Relaxed structures: Mn2Co5Pt

Biaxial strain was applied to Mn2Co5Pt in the (110) plane. Positive strain is tensile. The atoms and the rest of the lattice relaxed, so that the only stress is the imposed one.

Mn2Co5Pt (P4mm), +1% biaxial strain in the (110) plane, spin-polarized, relaxed in PBEsol (VASP):
{"group": "Cmm2", "cell": {"a": 3.824, "b": 3.896, "c": 12.633}, "sites": [["Co", "2a", 0, 0, 0.3973], ["Co", "2a", 0, 0, 0.6244], ["Co", "2a", 0, 0, 0.8626], ["Co", "2b", 0, 0.5, 0.5088], ["Co", "2b", 0, 0.5, 0.976], ["Mn", "2b", 0, 0.5, 0.2688], ["Mn", "2b", 0, 0.5, 0.7422], ["Pt", "2a", 0, 0, 0.1199]]}

Mn2Co5Pt (P4mm), +2% biaxial strain in the (110) plane, spin-polarized, relaxed in PBEsol (VASP):
{"group": "Cmm2", "cell": {"a": 3.788, "b": 3.935, "c": 12.758}, "sites": [["Co", "2a", 0, 0, 0.3974], ["Co", "2a", 0, 0, 0.624], ["Co", "2a", 0, 0, 0.863], ["Co", "2b", 0, 0.5, 0.5088], ["Co", "2b", 0, 0.5, 0.9763], ["Mn", "2b", 0, 0.5, 0.2686], ["Mn", "2b", 0, 0.5, 0.7422], ["Pt", "2a", 0, 0, 0.1197]]}

Mn2Co5Pt (P4mm), +3% biaxial strain in the (110) plane, spin-polarized, relaxed in PBEsol (VASP):
{"group": "Cmm2", "cell": {"a": 3.75, "b": 3.973, "c": 12.883}, "sites": [["Co", "2a", 0, 0, 0.3973], ["Co", "2a", 0, 0, 0.6237], ["Co", "2a", 0, 0, 0.8633], ["Co", "2b", 0, 0.5, 0.5087], ["Co", "2b", 0, 0.5, 0.9767], ["Mn", "2b", 0, 0.5, 0.2683], ["Mn", "2b", 0, 0.5, 0.7423], ["Pt", "2a", 0, 0, 0.1197]]}

Mn2Co5Pt (P4mm), +3% biaxial strain in the (110) plane, other dimensions held, spin-polarized, relaxed in PBEsol (VASP):
{"group": "Cmm2", "cell": {"a": 3.857, "b": 3.973, "c": 12.883}, "sites": [["Co", "2a", 0, 0, 0.3985], ["Co", "2a", 0, 0, 0.6229], ["Co", "2a", 0, 0, 0.864], ["Co", "2b", 0, 0.5, 0.5087], ["Co", "2b", 0, 0.5, 0.9762], ["Mn", "2b", 0, 0.5, 0.2682], ["Mn", "2b", 0, 0.5, 0.7422], ["Pt", "2a", 0, 0, 0.1192]]}
